Relaxed structures: BiSbO4

One point defect at a time was put into BiSbO4: O vacancy (2-fold site); O vacancy (3-fold site); Bi vacancy. The perfect cell has 24 atoms. Its lattice was held, and the atoms relaxed.

A neutral O vacancy (2-fold site) in BiSbO4 (Cmmm), 24-atom cell, relaxed in r2SCAN (VASP):
23
Lattice="4.9765 5.1171 0 5.264 -5.1194 0 -0.1437 5.1182 -6.5343" pbc="T T T"
O 1.565 3.449 -6.495
Bi 4.947 5.138 -6.476
O 6.486 3.642 -6.32
O 6.557 1.143 -4.997
O 8.986 3.641 -4.997
Sb 2.592 2.451 -4.949
O 3.947 3.788 -4.942
O 6.27 6.176 -4.942
Sb 7.29 2.86 -4.694
O 3.596 1.474 -3.465
Bi 5.251 -0.136 -3.302
O 1.749 3.27 -3.267
Bi 4.718 5.361 -3.281
O 8.346 1.833 -3.138
O 6.501 3.628 -3.071
Sb 2.718 2.328 -1.75
O 3.987 -1.072 -1.652
O 0.967 1.083 -1.681
O 6.152 1.155 -1.652
O 3.913 4.113 -1.681
Sb 7.525 2.632 -1.566
O 8.527 1.657 -0.119
Bi 10.207 0.023 -0.036

A neutral O vacancy (2-fold site) in BiSbO4 (Cmmm), 24-atom cell, relaxed in PBEsol (VASP):
23
Lattice="4.9775 5.1181 0 5.262 -5.1175 0 -0.1422 5.1178 -6.5495" pbc="T T T"
O 1.542 3.473 -6.509
Bi 4.988 5.101 -6.512
O 6.537 3.594 -6.365
O 6.548 1.111 -4.996
Sb 2.572 2.472 -4.952
O 9.02 3.653 -4.996
O 3.926 3.838 -4.953
O 6.221 6.198 -4.953
Sb 7.322 2.831 -4.702
O 3.59 1.481 -3.487
Bi 5.242 -0.126 -3.322
O 1.733 3.287 -3.257
Bi 4.74 5.342 -3.285
O 8.359 1.823 -3.146
O 6.497 3.633 -3.102
O 3.966 -1.051 -1.663
O 0.984 1.071 -1.673
O 6.131 1.175 -1.663
Sb 2.721 2.326 -1.735
O 3.927 4.097 -1.673
Sb 7.514 2.644 -1.57
O 8.516 1.67 -0.108
Bi 10.203 0.029 -0.032

A neutral O vacancy (3-fold site) in BiSbO4 (Cmmm), 24-atom cell, relaxed in r2SCAN (VASP):
{"group": "Imm2", "cell": {"a": 7.343, "b": 13.069, "c": 7.138}, "sites": [["Bi", "4d", 0, 0.126, 0.0116], ["Bi", "4d", 0, 0.3769, 0.9825], ["O", "2a", 0, 0, 0.2394], ["O", "2a", 0, 0, 0.7708], ["O", "2b", 0, 0.5, 0.7507], ["O", "4d", 0, 0.2523, 0.2191], ["O", "4d", 0, 0.2545, 0.7891], ["O", "8e", 0.1744, 0.1272, 0.503], ["O", "8e", 0.1802, 0.3619, 0.5043], ["Sb", "2a", 0, 0, 0.506], ["Sb", "2b", 0, 0.5, 0.4761], ["Sb", "4d", 0, 0.2496, 0.4986]]}

A neutral O vacancy (3-fold site) in BiSbO4 (Cmmm), 24-atom cell, relaxed in PBEsol (VASP):
{"group": "Imm2", "cell": {"a": 7.34, "b": 13.099, "c": 7.139}, "sites": [["Bi", "4d", 0, 0.126, 0.9895], ["Bi", "4d", 0, 0.3772, 0.0159], ["O", "2a", 0, 0, 0.2269], ["O", "2a", 0, 0, 0.7634], ["O", "2b", 0, 0.5, 0.2463], ["O", "4d", 0, 0.2523, 0.7821], ["O", "4d", 0, 0.2546, 0.21], ["O", "8e", 0.1756, 0.1272, 0.4965], ["O", "8e", 0.1811, 0.3629, 0.4969], ["Sb", "2a", 0, 0, 0.4944], ["Sb", "2b", 0, 0.5, 0.5234], ["Sb", "4d", 0, 0.2499, 0.5014]]}

A neutral Bi vacancy in BiSbO4 (Cmmm), 24-atom cell, spin-polarized, relaxed in r2SCAN (VASP):
{"group": "Immm", "cell": {"a": 7.138, "b": 7.343, "c": 13.069}, "sites": [["Bi", "2d", 0, 0.5, 0], ["Bi", "4j", 0, 0.5, 0.2736], ["O", "4g", 0, 0.1815, 0], ["O", "4h", 0, 0.1748, 0.5], ["O", "8l", 0, 0.1733, 0.2609], ["O", "8m", 0.2047, 0.5, 0.1227], ["O", "8m", 0.2328, 0.5, 0.3766], ["Sb", "4i", 0, 0, 0.1277], ["Sb", "4i", 0, 0, 0.3833]]}

A neutral Bi vacancy in BiSbO4 (Cmmm), 24-atom cell, spin-polarized, relaxed in PBEsol (VASP):
{"group": "Immm", "cell": {"a": 7.139, "b": 7.34, "c": 13.099}, "sites": [["Bi", "2c", 0, 0, 0.5], ["Bi", "4i", 0, 0, 0.228], ["O", "4g", 0, 0.3237, 0], ["O", "4h", 0, 0.319, 0.5], ["O", "8l", 0, 0.3252, 0.2398], ["O", "8m", 0.2043, 0, 0.3755], ["O", "8m", 0.2302, 0, 0.123], ["Sb", "4j", 0, 0.5, 0.117], ["Sb", "4j", 0, 0.5, 0.3721]]}
